Relaxed structures: PdRuFe4

Biaxial strain was applied to PdRuFe4 in the (001) plane. Positive strain is tensile. Indices refer to the conventional cell of the ordered crystal (Cmme). The atoms and the rest of the lattice relaxed, so that the only stress is the imposed one.

PdRuFe4 (Cmme), spin-polarized, relaxed in PBE (VASP):
{"group": "Cmme", "cell": {"a": 2.911, "b": 4.293, "c": 24.929}, "sites": [["Fe", "4g", 0, 0.25, 0.0387], ["Fe", "4g", 0, 0.25, 0.2141], ["Fe", "4g", 0, 0.25, 0.5392], ["Fe", "4g", 0, 0.25, 0.7081], ["Pd", "4g", 0, 0.25, 0.8735], ["Ru", "4g", 0, 0.25, 0.3762]]}

PdRuFe4 (Cmme), -1.2% biaxial strain in the (001) plane, spin-polarized, relaxed in PBE (VASP):
{"group": "Cmme", "cell": {"a": 2.876, "b": 4.242, "c": 25.157}, "sites": [["Fe", "4g", 0, 0.25, 0.0388], ["Fe", "4g", 0, 0.25, 0.2139], ["Fe", "4g", 0, 0.25, 0.5392], ["Fe", "4g", 0, 0.25, 0.7082], ["Pd", "4g", 0, 0.25, 0.8735], ["Ru", "4g", 0, 0.25, 0.3762]]}

PdRuFe4 (Cmme), +1.2% biaxial strain in the (001) plane, spin-polarized, relaxed in PBE (VASP):
{"group": "Cmme", "cell": {"a": 2.946, "b": 4.345, "c": 24.704}, "sites": [["Fe", "4g", 0, 0.25, 0.2859], ["Fe", "4g", 0, 0.25, 0.4615], ["Fe", "4g", 0, 0.25, 0.7919], ["Fe", "4g", 0, 0.25, 0.9607], ["Pd", "4g", 0, 0.25, 0.6265], ["Ru", "4g", 0, 0.25, 0.1238]]}

PdRuFe4 (Cmme), +2.4% biaxial strain in the (001) plane, spin-polarized, relaxed in PBE (VASP):
{"group": "Cmme", "cell": {"a": 2.981, "b": 4.396, "c": 24.469}, "sites": [["Fe", "4g", 0, 0.25, 0.0384], ["Fe", "4g", 0, 0.25, 0.2142], ["Fe", "4g", 0, 0.25, 0.5393], ["Fe", "4g", 0, 0.25, 0.7081], ["Pd", "4g", 0, 0.25, 0.8735], ["Ru", "4g", 0, 0.25, 0.3762]]}

PdRuFe4 (Cmme), +2.4% biaxial strain in the (001) plane, other dimensions held, spin-polarized, relaxed in PBE (VASP):
{"group": "Cmme", "cell": {"a": 2.981, "b": 4.396, "c": 24.928}, "sites": [["Fe", "4g", 0, 0.25, 0.0385], ["Fe", "4g", 0, 0.25, 0.2144], ["Fe", "4g", 0, 0.25, 0.5394], ["Fe", "4g", 0, 0.25, 0.7076], ["Pd", "4g", 0, 0.25, 0.8734], ["Ru", "4g", 0, 0.25, 0.3764]]}
